Crystal record: Mn4Sb2Sn2O13 (P1)

The starting structure is that of Pb4Ti2Sb2O13 (Imm2), with Pb replaced by Mn, and Ti replaced by Sn.

VASP relaxed the atoms and the lattice in PBE+U, with PBE PAW potentials (O, Mn_pv, Sn_d, Sb), a 520 eV cutoff, Gaussian smearing of 0.05 eV, U = 3.9 eV on Mn d and 4×4×4 k-points along the computed cell's own vectors. r2SCAN was run once at that geometry, with no U, from the same starting spins. The spins are collinear and spin–orbit coupling is left out, so no moment has an orbital part. An atom's moment is the part within a sphere round it, so the atoms' moments needn't add up to the cell's. In a test, such moments on V to Ni lay typically 0.2 to 0.4 μB from measured ordered moments. In a test, a search of spin orders like the one below ended with antiparallel spins for three in four known antiferromagnets, and with parallel ones for seven in eight ferromagnets.

Computing times, on virtual CPUs of a shared Intel Xeon server
Method | k-points | Work | Runs | Total CPU time
PBE+U (VASP) | 4×4×4 | 1 cell of 21 atoms, relaxed | 22 | 12 h
r2SCAN (VASP) | 4×4×4 | 1 cell of 21 atoms, fixed geometry | 1 | 75 min
A total includes any relaxation, mostly from another method's geometry, and further runs for band edges, spin states, other properties or references, whose cells and meshes can differ.

A machine-learned potential finds that the relaxed structure, once disturbed, distorts and gains about 10 meV per atom or more. The PBE+U formation energy is against the pure elements, each relaxed by the same method but with no U on Mn. It includes the fitted corrections of Wang et al. (2021) that the Materials Project uses: −0.687 eV for each O and −1.668 eV for each Mn. In a test on known compounds, such values lay typically 0.05 eV per atom from measured enthalpies, and over 0.18 in one case of ten. It doesn't show whether the crystal is stable against other compounds.

The crystal is triclinic, P1 (No. 1), with a = 7.337 Å, b = 7.390 Å, c = 7.390 Å, α = 90.4°, β = 119.5°, γ = 119.6°. These and the sites are of the conventional cell, and the computed one has 21 atoms.

Element | Site | Position | Spin moment in PBE+U (μB) | Spin moment in r2SCAN (μB)
O | 1a | 0.4958, 0.9583, 0.0294 | 0.00 | −0.01
O | 1a | 0.9106, 0.9486, 0.4723 | 0.02 | 0.04
O | 1a | 0.5198, 0.5688, 0.0564 | −0.01 | −0.01
O | 1a | 0.5037, 0.5392, 0.4546 | 0.01 | 0.02
O | 1a | 0.0924, 0.5737, 0.0416 | −0.01 | −0.02
O | 1a | 0.5136, 0.9723, 0.4856 | 0.00 | −0.01
O | 1a | 0.9924, 0.9920, 0.9933 | 0.00 | 0.00
O | 1a | 0.9856, 0.6913, 0.2899 | −0.02 | −0.03
O | 1a | 0.4167, 0.6965, 0.7142 | −0.02 | −0.04
O | 1a | 0.0086, 0.2875, 0.2907 | 0.01 | 0.02
O | 1a | 0.0262, 0.3030, 0.7169 | 0.00 | 0.01
O | 1a | 0.5842, 0.2989, 0.2923 | 0.02 | 0.03
O | 1a | 0.0074, 0.7040, 0.6967 | 0.01 | 0.01
Mn | 1a | 0.1613, 0.0671, 0.8302 | 4.61 | 4.53
Mn | 1a | 0.8055, 0.6638, 0.9482 | −4.61 | −4.52
Mn | 1a | 0.2532, 0.1766, 0.3215 | 4.61 | 4.53
Mn | 1a | 0.7136, 0.0522, 0.8579 | −4.62 | −4.53
Sn | 1a | 0.2546, 0.6282, 0.3788 | 0.00 | 0.00
Sn | 1a | 0.7514, 0.1288, 0.3756 | 0.00 | 0.00
Sb | 1a | 0.2522, 0.6254, 0.8769 | 0.00 | 0.00
Sb | 1a | 0.7512, 0.6238, 0.3767 | 0.00 | 0.00

Property | Method and value
Net spin moment of the 21-atom cell | PBE+U gives 0.00 μB, r2SCAN gives 0.00 μB
Formation energy | PBE+U gives −1.926 eV/atom
Volume | PBE+U gives 13.62 Å³ per atom

In PBE+U the state given has antiparallel spins that cancel, and a gap at the computed k-points. Its spins started with sizes of 5 μB on Mn. The crystal was first relaxed from a start with parallel spins, and two other patterns of signs were then tried at that geometry. The lower lay 26 meV per atom of Mn below the first state, so it was relaxed in its turn and is the one given. The first had parallel spins, with a net moment of 20.00 μB for this cell. An order that wasn't tried may lie lower. The relaxation kept the symmetry of the atoms and their starting spins. Any distortions of under 0.02 Å were then averaged out. The crystal started in the space group Imm2 and ended in P1. That change may belong to this one state at 0 K, and need not be seen in a sample.